Relaxed structures: NaIrS2

Films of NaIrS2 with (10-10) faces were cut to different thicknesses. Each has the bulk's composition, and bare surfaces. Indices refer to the conventional cell of the ordered crystal (P-3m1). The in-plane lattice was held at the bulk's, and all atoms relaxed.

NaIrS2 (P-3m1), relaxed in LDA (VASP):
{"group": "P-3m1", "cell": {"a": 3.619, "c": 6.12}, "sites": [["Ir", "1b", 0, 0, 0.5], ["Na", "1a", 0, 0, 0], ["S", "2d", "1/3", "2/3", 0.3145]]}

NaIrS2 (P-3m1), relaxed in vdW-DF3-opt2 (Quantum ESPRESSO):
{"group": "P-3m1", "cell": {"a": 3.646, "c": 6.248}, "sites": [["Ir", "1b", 0, 0, 0.5], ["Na", "1a", 0, 0, 0], ["S", "2d", "1/3", "2/3", 0.3143]]}

The (10-10) surface of NaIrS2 (P-3m1), 6.3 Å film, relaxed in HSE06 (our DFT code):
8
Lattice="3.6252 0 0 0 6.2924 0 0 0 18.2464" pbc="T T F"
S 0 1.795 6.651
Na 1.813 6.137 7.403
Ir 1.813 2.93 7.607
S 0 4.183 8.495
S 1.813 2.109 9.752
Ir 0 3.362 10.639
Na 0 0.155 10.843
S 1.813 4.498 11.595

The (10-10) surface of NaIrS2 (P-3m1), 6.3 Å film, relaxed in PBEsol (Quantum ESPRESSO):
8
Lattice="3.6307 0 0 0 6.2371 0 0 0 18.2464" pbc="T T F"
S 0 1.916 6.64
Na 1.815 6.146 7.37
Ir 1.815 2.992 7.604
S 0 4.206 8.503
S 1.815 2.031 9.744
Ir 0 3.245 10.642
Na 0 0.092 10.877
S 1.815 4.322 11.606

The (10-10) surface of NaIrS2 (P-3m1), 6.3 Å film, relaxed in r2SCAN (our DFT code):
8
Lattice="3.6381 0 0 0 6.263 0 0 0 18.2464" pbc="T T F"
S 0 1.861 6.63
Na 1.819 6.158 7.399
Ir 1.819 2.976 7.598
S 0 4.218 8.51
S 1.819 2.045 9.737
Ir 0 3.287 10.648
Na 0 0.105 10.847
S 1.819 4.402 11.616

The (10-10) surface of NaIrS2 (P-3m1), 6.3 Å film, relaxed in vdW-DF3-opt2 (Quantum ESPRESSO):
8
Lattice="3.6461 0 0 0 6.2485 0 0 0 18.2464" pbc="T T F"
S 0 1.947 6.607
Na 1.823 6.18 7.35
Ir 1.823 3.029 7.593
S 0 4.248 8.524
S 1.823 2.001 9.722
Ir 0 3.22 10.654
Na 0 0.068 10.896
S 1.823 4.301 11.639

The (10-10) surface of NaIrS2 (P-3m1), 9.4 Å film, relaxed in HSE06 (our DFT code):
12
Lattice="3.6252 0 0 0 6.2924 0 0 0 21.3942" pbc="T T F"
S 0 1.835 6.621
Na 1.813 6.122 7.274
Ir 1.813 2.924 7.62
S 0 4.23 8.541
S 1.813 2.006 9.688
Na 0 0 10.697
Ir 0 3.146 10.697
S 1.813 4.287 11.707
S 0 2.062 12.854
Ir 1.813 3.368 13.774
Na 1.813 0.17 14.12
S 0 4.457 14.773

The (10-10) surface of NaIrS2 (P-3m1), 9.4 Å film, relaxed in PBEsol (Quantum ESPRESSO):
12
Lattice="3.6307 0 0 0 6.2371 0 0 0 21.3942" pbc="T T F"
S 0 1.883 6.587
Na 1.815 6.055 7.214
Ir 1.815 2.9 7.603
S 0 4.187 8.528
S 1.815 1.993 9.693
Na 0 0 10.697
Ir 0 3.119 10.697
S 1.815 4.244 11.701
S 0 2.05 12.867
Ir 1.815 3.337 13.791
Na 1.815 0.183 14.18
S 0 4.354 14.808

The (10-10) surface of NaIrS2 (P-3m1), 9.4 Å film, relaxed in r2SCAN (our DFT code):
12
Lattice="3.6381 0 0 0 6.263 0 0 0 21.3942" pbc="T T F"
S 0 1.861 6.59
Na 1.819 6.1 7.257
Ir 1.819 2.92 7.602
S 0 4.244 8.536
S 1.819 1.986 9.68
Na 0 0 10.697
Ir 0 3.131 10.697
S 1.819 4.277 11.714
S 0 2.019 12.858
Ir 1.819 3.343 13.792
Na 1.819 0.163 14.138
S 0 4.402 14.804

The (10-10) surface of NaIrS2 (P-3m1), 9.4 Å film, relaxed in vdW-DF3-opt2 (Quantum ESPRESSO):
12
Lattice="3.6461 0 0 0 6.2485 0 0 0 21.3942" pbc="T T F"
S 0 1.909 6.56
Na 1.823 6.087 7.195
Ir 1.823 2.938 7.587
S 0 4.244 8.535
S 1.823 1.986 9.677
Na 0 0 10.697
Ir 0 3.124 10.697
S 1.823 4.262 11.717
S 0 2.004 12.86
Ir 1.823 3.311 13.808
Na 1.823 0.161 14.199
S 0 4.34 14.834

The (10-10) surface of NaIrS2 (P-3m1), 12.6 Å film, relaxed in HSE06 (our DFT code):
16
Lattice="3.6252 0 0 0 6.2924 0 0 0 24.5421" pbc="T T F"
S 0 1.819 6.631
Na 1.813 6.098 7.248
Ir 1.813 2.911 7.629
S 0 4.216 8.549
S 1.813 1.998 9.695
Na 0 6.241 10.593
Ir 0 3.117 10.702
S 1.813 4.308 11.737
S 0 1.984 12.805
Ir 1.813 3.175 13.84
Na 1.813 0.052 13.949
S 0 4.295 14.847
S 1.813 2.076 15.993
Ir 0 3.382 16.913
Na 0 0.194 17.294
S 1.813 4.473 17.911

The (10-10) surface of NaIrS2 (P-3m1), 12.6 Å film, relaxed in PBEsol (Quantum ESPRESSO):
16
Lattice="3.6307 0 0 0 6.2371 0 0 0 24.5421" pbc="T T F"
S 0 1.866 6.596
Na 1.815 6.036 7.191
Ir 1.815 2.893 7.608
S 0 4.175 8.538
S 1.815 1.984 9.693
Na 0 6.188 10.594
Ir 0 3.083 10.697
S 1.815 4.258 11.732
S 0 1.979 12.81
Ir 1.815 3.154 13.845
Na 1.815 0.049 13.948
S 0 4.254 14.849
S 1.815 2.062 16.004
Ir 0 3.344 16.934
Na 0 0.201 17.351
S 1.815 4.371 17.946

The (10-10) surface of NaIrS2 (P-3m1), 12.6 Å film, relaxed in r2SCAN (our DFT code):
16
Lattice="3.6381 0 0 0 6.263 0 0 0 24.5421" pbc="T T F"
S 0 1.841 6.596
Na 1.819 6.075 7.229
Ir 1.819 2.906 7.605
S 0 4.229 8.539
S 1.819 1.979 9.683
Na 0 6.218 10.6
Ir 0 3.099 10.693
S 1.819 4.306 11.736
S 0 1.957 12.806
Ir 1.819 3.164 13.849
Na 1.819 0.045 13.942
S 0 4.284 14.859
S 1.819 2.034 16.003
Ir 0 3.357 16.937
Na 0 0.188 17.314
S 1.819 4.422 17.946

The (10-10) surface of NaIrS2 (P-3m1), 12.6 Å film, relaxed in vdW-DF3-opt2 (Quantum ESPRESSO):
16
Lattice="3.6461 0 0 0 6.2485 0 0 0 24.5421" pbc="T T F"
S 0 1.881 6.565
Na 1.823 6.058 7.164
Ir 1.823 2.922 7.584
S 0 4.225 8.534
S 1.823 1.977 9.676
Na 0 6.208 10.594
Ir 0 3.093 10.689
S 1.823 4.291 11.733
S 0 1.957 12.809
Na 1.823 0.04 13.948
Ir 1.823 3.155 13.853
S 0 4.271 14.866
S 1.823 2.024 16.008
Ir 0 3.327 16.958
Na 0 0.19 17.378
S 1.823 4.368 17.977

The (10-10) surface of NaIrS2 (P-3m1), 15.7 Å film, relaxed in HSE06 (our DFT code):
20
Lattice="3.6252 0 0 0 6.2924 0 0 0 27.6899" pbc="T T F"
S 0 1.813 6.636
Na 1.813 6.09 7.242
Ir 1.813 2.905 7.634
S 0 4.213 8.549
S 1.813 1.998 9.703
Na 0 6.235 10.578
Ir 0 3.117 10.708
S 1.813 4.304 11.75
S 0 1.984 12.805
Na 1.813 0 13.845
Ir 1.813 3.146 13.845
S 0 4.308 14.885
S 1.813 1.988 15.94
Ir 0 3.175 16.981
Na 0 0.058 17.112
S 1.813 4.295 17.987
S 0 2.079 19.141
Ir 1.813 3.387 20.056
Na 1.813 0.202 20.448
S 0 4.479 21.053

The (10-10) surface of NaIrS2 (P-3m1), 15.7 Å film, relaxed in PBEsol (Quantum ESPRESSO):
20
Lattice="3.6307 0 0 0 6.2371 0 0 0 27.6899" pbc="T T F"
S 0 1.861 6.598
Na 1.815 6.028 7.179
Ir 1.815 2.887 7.61
S 0 4.173 8.535
S 1.815 1.984 9.698
Na 0 6.182 10.575
Ir 0 3.083 10.701
S 1.815 4.253 11.745
S 0 1.977 12.807
Na 1.815 0 13.845
Ir 1.815 3.119 13.845
S 0 4.26 14.883
S 1.815 1.985 15.945
Ir 0 3.154 16.989
Na 0 0.056 17.115
S 1.815 4.254 17.992
S 0 2.064 19.155
Ir 1.815 3.35 20.08
Na 1.815 0.209 20.51
S 0 4.376 21.092

The (10-10) surface of NaIrS2 (P-3m1), 15.7 Å film, relaxed in r2SCAN (our DFT code):
20
Lattice="3.6381 0 0 0 6.263 0 0 0 27.6899" pbc="T T F"
S 0 1.833 6.596
Na 1.819 6.065 7.216
Ir 1.819 2.898 7.604
S 0 4.225 8.533
S 1.819 1.977 9.685
Na 0 6.211 10.582
Ir 0 3.097 10.694
S 1.819 4.301 11.743
S 0 1.96 12.802
Na 1.819 0 13.845
Ir 1.819 3.131 13.845
S 0 4.303 14.888
S 1.819 1.962 15.947
Ir 0 3.166 16.996
Na 0 0.052 17.108
S 1.819 4.286 18.005
S 0 2.038 19.157
Ir 1.819 3.365 20.086
Na 1.819 0.198 20.474
S 0 4.43 21.094

The (10-10) surface of NaIrS2 (P-3m1), 15.7 Å film, relaxed in LDA (VASP):
20
Lattice="3.6193 0 0 0 6.1208 0 0 0 27.6899" pbc="T T F"
S 0 1.808 6.618
Na 1.81 5.906 7.224
Ir 1.81 2.829 7.623
S 0 4.109 8.553
S 1.81 1.916 9.709
Na 0 6.061 10.596
Ir 0 3.018 10.709
S 1.81 4.188 11.748
S 0 1.916 12.813
Na 1.81 0 13.845
Ir 1.81 3.06 13.845
S 0 4.205 14.877
S 1.81 1.933 15.942
Ir 0 3.103 16.98
Na 0 0.059 17.094
S 1.81 4.205 17.981
S 0 2.012 19.137
Ir 1.81 3.292 20.067
Na 1.81 0.215 20.466
S 0 4.313 21.072

The (10-10) surface of NaIrS2 (P-3m1), 15.7 Å film, relaxed in vdW-DF3-opt2 (Quantum ESPRESSO):
20
Lattice="3.6461 0 0 0 6.2485 0 0 0 27.6899" pbc="T T F"
S 0 1.859 6.561
Na 1.823 6.033 7.142
Ir 1.823 2.9 7.58
S 0 4.209 8.522
S 1.823 1.967 9.676
Na 0 6.194 10.57
Ir 0 3.086 10.686
S 1.823 4.28 11.736
S 0 1.956 12.803
Na 1.823 0 13.845
Ir 1.823 3.124 13.845
S 0 4.292 14.887
S 1.823 1.968 15.954
Ir 0 3.163 17.004
Na 0 0.055 17.12
S 1.823 4.282 18.014
S 0 2.039 19.168
Ir 1.823 3.349 20.11
Na 1.823 0.215 20.548
S 0 4.389 21.128
